Relaxed structures: Ti6C2O

Films of Ti6C2O with (001) faces were cut to different thicknesses. Each has the bulk's composition, and bare surfaces. The in-plane lattice was held at the bulk's, and all atoms relaxed.

Ti6C2O (P42/mnm), relaxed in r2SCAN+D3(BJ)-ATM:
{"group": "P4_2/mnm", "cell": {"a": 4.973, "c": 9.206}, "sites": [["C", "4e", 0, 0, 0.331], ["O", "2a", 0, 0, 0], ["Ti", "4f", 0.2015, 0.7985, 0.5], ["Ti", "8j", 0.2041, 0.7959, 0.1643]]}

The (001) surface of Ti6C2O (P42/mnm), 4.6 Å film, relaxed in r2SCAN:
9
Lattice="4.9881 0 0 0 4.9881 0 0 0 16.0838" pbc="T T F"
C 0 0 6.45
Ti 1.36 1.36 6.662
Ti 3.628 3.628 6.662
Ti 3.979 1.009 8.042
O 2.494 2.494 8.042
Ti 1.009 3.979 8.042
Ti 1.36 1.36 9.422
Ti 3.628 3.628 9.422
C 0 0 9.633

The (001) surface of Ti6C2O (P42/mnm), 4.6 Å film, relaxed in PBEsol:
9
Lattice="4.9551 0 0 0 4.9551 0 0 0 16.0838" pbc="T T F"
C 0 0 6.491
Ti 1.368 1.368 6.668
Ti 3.587 3.587 6.668
Ti 3.945 1.01 8.042
O 2.478 2.478 8.042
Ti 1.01 3.945 8.042
Ti 1.368 1.368 9.416
Ti 3.587 3.587 9.416
C 0 0 9.593

The (001) surface of Ti6C2O (P42/mnm), 4.6 Å film, relaxed in r2SCAN+D3(BJ)-ATM:
9
Lattice="4.9734 0 0 0 4.9734 0 0 0 16.0838" pbc="T T F"
C 0 0 6.451
Ti 1.36 1.36 6.66
Ti 3.614 3.614 6.66
Ti 3.966 1.008 8.042
O 2.487 2.487 8.042
Ti 1.008 3.966 8.042
Ti 1.36 1.36 9.424
Ti 3.614 3.614 9.424
C 0 0 9.633

The (001) surface of Ti6C2O (P42/mnm), 9.2 Å film, relaxed in r2SCAN:
18
Lattice="4.9881 0 0 0 4.9881 0 0 0 20.6657" pbc="T T F"
C 0 0 6.506
Ti 1.367 1.367 6.618
Ti 3.621 3.621 6.618
Ti 3.97 1.018 8.05
O 2.494 2.494 7.963
Ti 1.018 3.97 8.05
Ti 1.474 1.474 9.531
Ti 3.515 3.515 9.531
C 0 0 9.605
Ti 3.968 1.02 11.135
C 2.494 2.494 11.061
Ti 1.02 3.968 11.135
Ti 1.476 1.476 12.616
Ti 3.512 3.512 12.616
O 0 0 12.703
Ti 3.861 1.127 14.048
Ti 1.127 3.861 14.048
C 2.494 2.494 14.16

The (001) surface of Ti6C2O (P42/mnm), 9.2 Å film, relaxed in PBEsol:
18
Lattice="4.9551 0 0 0 4.9551 0 0 0 20.6657" pbc="T T F"
C 0 0 6.532
Ti 1.37 1.37 6.649
Ti 3.585 3.585 6.649
O 2.478 2.478 7.994
Ti 3.942 1.013 8.061
Ti 1.013 3.942 8.061
Ti 1.468 1.468 9.536
Ti 3.487 3.487 9.536
C 0 0 9.601
Ti 3.945 1.01 11.13
C 2.478 2.478 11.065
Ti 1.01 3.945 11.13
Ti 1.464 1.464 12.604
Ti 3.491 3.491 12.604
O 0 0 12.672
Ti 3.847 1.108 14.017
Ti 1.108 3.847 14.017
C 2.478 2.478 14.133

The (001) surface of Ti6C2O (P42/mnm), 9.2 Å film, relaxed in r2SCAN+D3(BJ)-ATM:
18
Lattice="4.9734 0 0 0 4.9734 0 0 0 20.6657" pbc="T T F"
C 0 0 6.509
Ti 1.366 1.366 6.623
Ti 3.608 3.608 6.623
O 2.487 2.487 7.969
Ti 3.958 1.015 8.055
Ti 1.015 3.958 8.055
Ti 1.469 1.469 9.533
Ti 3.504 3.504 9.533
C 0 0 9.606
Ti 3.956 1.017 11.133
C 2.487 2.487 11.06
Ti 1.017 3.956 11.133
Ti 1.471 1.471 12.611
Ti 3.502 3.502 12.611
O 0 0 12.696
Ti 3.852 1.121 14.043
Ti 1.121 3.852 14.043
C 2.487 2.487 14.157

The (001) surface of Ti6C2O (P42/mnm), 13.7 Å film, relaxed in r2SCAN:
27
Lattice="4.9881 0 0 0 4.9881 0 0 0 25.2477" pbc="T T F"
C 0 0 6.485
Ti 1.366 1.366 6.597
Ti 3.622 3.622 6.597
O 2.494 2.494 7.942
Ti 3.971 1.017 8.029
Ti 1.017 3.971 8.029
Ti 1.477 1.477 9.514
Ti 3.512 3.512 9.514
C 0 0 9.586
Ti 3.968 1.02 11.104
C 2.494 2.494 11.064
Ti 1.02 3.968 11.104
O 0 0 12.624
Ti 1.491 1.491 12.624
Ti 3.497 3.497 12.624
Ti 3.968 1.02 14.143
Ti 1.02 3.968 14.143
C 2.494 2.494 14.184
C 0 0 15.662
Ti 1.477 1.477 15.734
Ti 3.512 3.512 15.734
Ti 3.971 1.017 17.218
Ti 1.017 3.971 17.218
O 2.494 2.494 17.306
Ti 1.366 1.366 18.65
Ti 3.622 3.622 18.65
C 0 0 18.762

The (001) surface of Ti6C2O (P42/mnm), 13.7 Å film, relaxed in PBEsol:
27
Lattice="4.9551 0 0 0 4.9551 0 0 0 25.2477" pbc="T T F"
C 0 0 6.526
Ti 1.369 1.369 6.645
Ti 3.586 3.586 6.645
O 2.478 2.478 7.991
Ti 3.943 1.012 8.058
Ti 1.012 3.943 8.058
Ti 1.47 1.47 9.538
Ti 3.485 3.485 9.538
C 0 0 9.598
Ti 3.945 1.01 11.117
C 2.478 2.478 11.08
Ti 1.01 3.945 11.117
O 0 0 12.624
Ti 1.479 1.479 12.624
Ti 3.476 3.476 12.624
Ti 3.945 1.01 14.131
Ti 1.01 3.945 14.131
C 2.478 2.478 14.167
C 0 0 15.649
Ti 1.47 1.47 15.71
Ti 3.485 3.485 15.71
Ti 3.943 1.012 17.189
Ti 1.012 3.943 17.189
O 2.478 2.478 17.257
Ti 1.369 1.369 18.602
Ti 3.586 3.586 18.602
C 0 0 18.721

The (001) surface of Ti6C2O (P42/mnm), 13.7 Å film, relaxed in r2SCAN+D3(BJ)-ATM:
27
Lattice="4.9734 0 0 0 4.9734 0 0 0 25.2477" pbc="T T F"
C 0 0 6.494
Ti 1.365 1.365 6.608
Ti 3.609 3.609 6.608
Ti 3.959 1.014 8.041
O 2.487 2.487 7.955
Ti 1.014 3.959 8.041
Ti 1.472 1.472 9.522
Ti 3.501 3.501 9.522
C 0 0 9.594
Ti 3.956 1.017 11.11
C 2.487 2.487 11.069
Ti 1.017 3.956 11.11
O 0 0 12.624
Ti 1.486 1.486 12.624
Ti 3.488 3.488 12.624
Ti 3.956 1.017 14.138
Ti 1.017 3.956 14.138
C 2.487 2.487 14.179
C 0 0 15.654
Ti 1.472 1.472 15.725
Ti 3.501 3.501 15.725
Ti 3.959 1.014 17.207
Ti 1.014 3.959 17.207
O 2.487 2.487 17.292
Ti 1.365 1.365 18.639
Ti 3.609 3.609 18.639
C 0 0 18.754

The (001) surface of Ti6C2O (P42/mnm), 18.3 Å film, relaxed in r2SCAN:
36
Lattice="4.9881 0 0 0 4.9881 0 0 0 29.8296" pbc="T T F"
C 0 0 6.466
Ti 1.366 1.366 6.576
Ti 3.622 3.622 6.576
O 2.494 2.494 7.923
Ti 3.971 1.017 8.01
Ti 1.017 3.971 8.01
Ti 1.476 1.476 9.497
Ti 3.512 3.512 9.497
C 0 0 9.567
C 2.494 2.494 11.043
Ti 3.967 1.021 11.089
Ti 1.021 3.967 11.089
O 0 0 12.605
Ti 1.491 1.491 12.604
Ti 3.497 3.497 12.604
Ti 3.971 1.017 14.123
Ti 1.017 3.971 14.123
C 2.494 2.494 14.166
C 0 0 15.664
Ti 1.477 1.477 15.706
Ti 3.511 3.511 15.706
Ti 3.985 1.003 17.225
O 2.494 2.494 17.224
Ti 1.003 3.985 17.225
Ti 1.473 1.473 18.74
Ti 3.515 3.515 18.74
C 0 0 18.786
Ti 3.97 1.018 20.332
C 2.494 2.494 20.262
Ti 1.018 3.97 20.332
Ti 1.477 1.477 21.82
Ti 3.511 3.511 21.82
O 0 0 21.907
Ti 3.86 1.128 23.253
Ti 1.128 3.86 23.253
C 2.494 2.494 23.364

The (001) surface of Ti6C2O (P42/mnm), 18.3 Å film, relaxed in PBEsol:
36
Lattice="4.9551 0 0 0 4.9551 0 0 0 29.8296" pbc="T T F"
C 0 0 6.525
Ti 1.369 1.369 6.643
Ti 3.586 3.586 6.643
O 2.478 2.478 7.99
Ti 3.942 1.013 8.057
Ti 1.013 3.942 8.057
Ti 1.47 1.47 9.538
Ti 3.486 3.486 9.538
C 0 0 9.597
Ti 3.945 1.01 11.118
C 2.478 2.478 11.078
Ti 1.01 3.945 11.118
O 0 0 12.623
Ti 1.478 1.478 12.622
Ti 3.477 3.477 12.622
Ti 3.947 1.008 14.13
Ti 1.008 3.947 14.13
C 2.478 2.478 14.165
C 0 0 15.664
Ti 1.469 1.469 15.699
Ti 3.486 3.486 15.699
Ti 3.955 1 17.208
O 2.478 2.478 17.207
Ti 1 3.955 17.208
Ti 1.467 1.467 18.712
Ti 3.488 3.488 18.712
C 0 0 18.751
C 2.478 2.478 20.233
Ti 3.947 1.008 20.291
Ti 1.008 3.947 20.291
O 0 0 21.84
Ti 1.465 1.465 21.773
Ti 3.49 3.49 21.773
Ti 3.846 1.109 23.187
Ti 1.109 3.846 23.187
C 2.478 2.478 23.305

The (001) surface of Ti6C2O (P42/mnm), 18.3 Å film, relaxed in r2SCAN+D3(BJ)-ATM:
36
Lattice="4.9734 0 0 0 4.9734 0 0 0 29.8296" pbc="T T F"
C 0 0 6.481
Ti 1.364 1.364 6.595
Ti 3.609 3.609 6.595
O 2.487 2.487 7.943
Ti 3.959 1.015 8.028
Ti 1.015 3.959 8.028
Ti 1.472 1.472 9.513
Ti 3.501 3.501 9.513
C 0 0 9.581
Ti 3.956 1.018 11.101
C 2.487 2.487 11.055
Ti 1.018 3.956 11.101
O 0 0 12.612
Ti 1.485 1.485 12.611
Ti 3.488 3.488 12.611
Ti 3.959 1.014 14.125
Ti 1.014 3.959 14.125
C 2.487 2.487 14.167
C 0 0 15.662
Ti 1.472 1.472 15.704
Ti 3.501 3.501 15.704
Ti 3.972 1.001 17.219
O 2.487 2.487 17.218
Ti 1.001 3.972 17.219
Ti 1.469 1.469 18.729
Ti 3.504 3.504 18.729
C 0 0 18.775
C 2.487 2.487 20.248
Ti 3.959 1.015 20.317
Ti 1.015 3.959 20.317
Ti 1.472 1.472 21.801
Ti 3.501 3.501 21.801
O 0 0 21.886
Ti 3.851 1.122 23.235
Ti 1.122 3.851 23.235
C 2.487 2.487 23.349
